Relaxed structures: ZrAs2

In ZrAs2, one As atom in 16 (7-fold site) was replaced by P or Bi. All runs used one cell of 24 atoms, in which the atoms and the lattice relaxed.

ZrAs2 (Pnma), relaxed in PBE (VASP):
{"group": "Pnma", "cell": {"a": 6.852, "b": 3.719, "c": 9.127}, "sites": [["As", "4c", 0.0825, 0.75, 0.8528], ["As", "4c", 0.1202, 0.75, 0.4576], ["Zr", "4c", 0.2278, 0.75, 0.1621]]}

P substituting for As (7-fold site) in ZrAs2 (Pnma), 1 in 16, relaxed in PBE (VASP):
24
Lattice="0 -7.4132 0 6.8318 -3.7066 0.0011 0.0014 3.7066 9.1186" pbc="T T T"
As 2.588 -6.485 0.386
As 2.588 -2.782 0.386
As 0.559 -4.633 1.348
As 0.575 -0.927 1.362
Zr 5.257 -6.464 1.496
Zr 5.257 -2.803 1.496
Zr 1.9 -6.458 3.088
Zr 1.9 -2.809 3.088
P 3.985 -4.633 3.194
As 3.987 -0.927 3.222
As 6.012 -6.48 4.165
As 6.012 -2.787 4.165
As 0.83 -0.927 4.937
As 0.82 -4.633 4.95
As 2.849 -6.485 5.907
As 2.849 -2.781 5.907
Zr 4.957 -4.633 6.009
Zr 4.972 -0.927 6.034
Zr 1.552 -4.633 7.648
Zr 1.551 -0.927 7.639
As 6.26 -6.484 7.775
As 6.26 -2.783 7.775
As 4.246 -4.633 8.732
As 4.234 -0.927 8.726

Bi substituting for As (7-fold site) in ZrAs2 (Pnma), 1 in 16, relaxed in PBE (VASP):
24
Lattice="0 -7.5109 0 6.9165 -3.7555 -0.0005 -0.0006 3.7555 9.1672" pbc="T T T"
As 2.64 -6.578 0.394
As 2.64 -2.811 0.394
As 0.586 -4.694 1.344
As 0.54 -0.939 1.306
Zr 5.392 -6.63 1.433
Zr 5.392 -2.758 1.433
Zr 1.778 -6.647 3.083
Zr 1.778 -2.742 3.083
As 4.016 -0.939 3.216
Bi 3.997 -4.694 3.261
As 6.086 -6.591 4.217
As 6.086 -2.797 4.217
As 0.842 -4.694 4.971
As 0.816 -0.939 5.007
As 2.898 -6.578 5.933
As 2.898 -2.811 5.933
Zr 5.08 -4.694 6.146
Zr 5.039 -0.939 6.075
Zr 1.59 -4.694 7.667
Zr 1.59 -0.939 7.695
As 6.37 -6.581 7.816
As 6.37 -2.807 7.816
As 4.267 -4.694 8.777
As 4.299 -0.939 8.787
